Relaxed structures: Cu2ZnSiS2Se2

In Cu2ZnSiS2Se2, one S atom in 8 was replaced by As or I. All runs used one cell of 32 atoms, in which the atoms and the lattice relaxed.

Cu2ZnSiS2Se2 (C2), relaxed in r2SCAN:
{"group": "C2", "cell": {"a": 12.0, "b": 5.365, "c": 5.375, "beta": 116.05}, "sites": [["Cu", "4c", 0.2499, 0.4986, 0.7189], ["S", "4c", 0.1204, 0.2369, 0.3858], ["Se", "4c", 0.1278, 0.767, 0.863], ["Si", "2b", 0, 0.0136, 0.5], ["Zn", "2a", 0, 0.4901, 0]]}

As substituting for S in Cu2ZnSiS2Se2 (C2), 1 in 8, relaxed in r2SCAN:
32
Lattice="-2.3569 5.3467 4.8085 -2.383 -5.3929 4.8471 12.0957 0.0291 0.0399" pbc="T T T"
Cu 2.375 0.004 1.407
As 6.709 -1.344 1.887
S 0.532 1.265 1.855
Si 4.857 -2.591 2.431
Si 10.909 0.095 2.444
S 3.087 -1.434 3.002
S 9.219 1.334 2.995
Cu 1.281 -2.698 3.494
Cu 1.352 2.64 3.48
Cu 7.406 0.087 3.586
Se 5.484 -3.946 4.191
Se -0.547 -1.271 4.158
Se 5.513 1.413 4.185
Se -0.444 4.104 4.179
Zn -2.305 2.622 4.835
Zn 3.676 5.301 4.82
Zn 9.697 -2.739 4.871
Zn 3.631 -0.09 4.858
Se 1.767 -3.94 5.506
Se 7.848 -1.252 5.548
Se 1.781 1.392 5.498
Se 7.91 4.122 5.478
Cu 6.02 -2.71 6.192
Cu -0.026 -0.037 6.175
Cu 6.138 2.615 6.162
S 4.2 -1.438 6.728
S -1.836 1.229 6.699
Si 2.463 -2.622 7.249
Si -3.537 0.013 7.271
S 0.737 -1.443 7.781
S 6.826 1.229 7.827
Cu 4.969 0.002 8.335

As substituting for S in Cu2ZnSiS2Se2 (C2), 1 in 8, relaxed in PBEsol:
32
Lattice="-2.3428 5.3144 4.7812 -2.3713 -5.3651 4.8237 11.998 0.0317 0.0241" pbc="T T T"
Cu 2.351 0.002 1.397
S 0.545 1.265 1.843
As 6.677 -1.323 1.868
Si 4.816 -2.57 2.408
Si 10.817 0.098 2.416
S 3.036 -1.422 2.982
S 9.124 1.346 2.961
Cu 1.26 -2.687 3.473
Cu 1.337 2.621 3.456
Cu 7.36 0.102 3.571
Se -0.54 -1.275 4.149
Se 5.441 -3.931 4.171
Se 5.468 1.395 4.168
Se -0.426 4.071 4.17
Zn 9.61 -2.728 4.832
Zn 3.594 -0.097 4.827
Zn -2.288 2.605 4.81
Zn 3.634 5.271 4.777
Se 7.829 4.093 5.416
Se 1.73 -3.929 5.459
Se 7.763 -1.254 5.49
Se 1.747 1.375 5.451
Cu 5.961 -2.694 6.144
Cu -0.038 -0.04 6.137
Cu 6.104 2.591 6.117
S 4.178 -1.424 6.685
S -1.813 1.227 6.66
Si 2.434 -2.608 7.205
Si -3.518 0.006 7.235
S 0.698 -1.429 7.734
S 6.737 1.225 7.774
Cu 4.914 -0.001 8.279

I substituting for S in Cu2ZnSiS2Se2 (C2), 1 in 8, spin-polarized, relaxed in r2SCAN:
32
Lattice="-2.3867 5.3628 4.8369 -2.4848 -5.4125 4.8444 12.347 0.1075 0.0017" pbc="T T T"
Cu 2.356 -0.003 1.44
I 7.177 -1.168 1.825
S 0.523 1.275 1.861
Si 4.653 -2.528 2.346
Si -1.201 0.074 2.413
S 9.504 1.504 2.958
S 2.889 -1.455 3.087
Cu 1.381 2.636 3.48
Cu 1.123 -2.78 3.583
Cu 7.733 0.45 3.83
Se 5.566 -3.822 4.084
Se -0.672 -1.301 4.18
Se 5.548 1.387 4.185
Se -0.384 4.134 4.206
Zn 9.816 -2.691 4.827
Zn 3.591 -0.091 4.882
Zn -2.243 2.651 4.869
Se 8.223 4.254 5.404
Se 7.983 -1.189 5.547
Se 1.678 1.329 5.491
Se 1.748 -4.015 5.564
Cu 6.694 2.522 5.956
Cu 6.07 -2.624 6.138
Cu -0.123 -0.103 6.208
S 4.208 -1.434 6.749
S -1.912 1.207 6.736
Si 2.476 -2.643 7.278
Si -3.626 -0.002 7.3
S 0.717 -1.479 7.821
S 6.965 1.276 7.801
Cu 5.024 0.094 8.269
Zn 1.294 0.128 9.454

I substituting for S in Cu2ZnSiS2Se2 (C2), 1 in 8, spin-polarized, relaxed in PBEsol (doubtful):
32
Lattice="-2.3755 5.3952 4.8542 -2.436 -5.4246 4.8573 12.072 0.0673 -0.0603" pbc="T T T"
Cu 2.314 -0.003 1.384
I 6.814 -1.241 1.808
S 0.535 1.288 1.858
Si -1.187 0.076 2.431
S 9.228 1.462 2.919
S 2.891 -1.394 3.043
Cu 1.161 -2.739 3.523
Cu 1.302 2.657 3.472
Cu 7.519 0.361 3.772
Se 5.475 -3.928 4.148
Se -0.628 -1.307 4.195
Se 5.435 1.415 4.176
Se -0.416 4.142 4.225
Zn 9.604 -2.739 4.785
Zn 3.55 -0.104 4.871
Zn -2.271 2.658 4.889
Se 1.661 1.323 5.429
Se 7.933 4.228 5.391
Se 1.667 -3.986 5.514
Se 7.779 -1.231 5.494
Cu 6.408 2.555 6.012
Cu 5.937 -2.658 6.133
Cu -0.125 -0.068 6.182
S 4.146 -1.426 6.726
S -1.863 1.251 6.744
Si 2.19 2.728 7.239
Si 2.407 -2.634 7.257
Si -3.578 0.025 7.319
S 0.631 -1.466 7.785
S 6.735 1.271 7.789
Cu 4.888 0.044 8.273
Zn 1.144 0.133 9.403
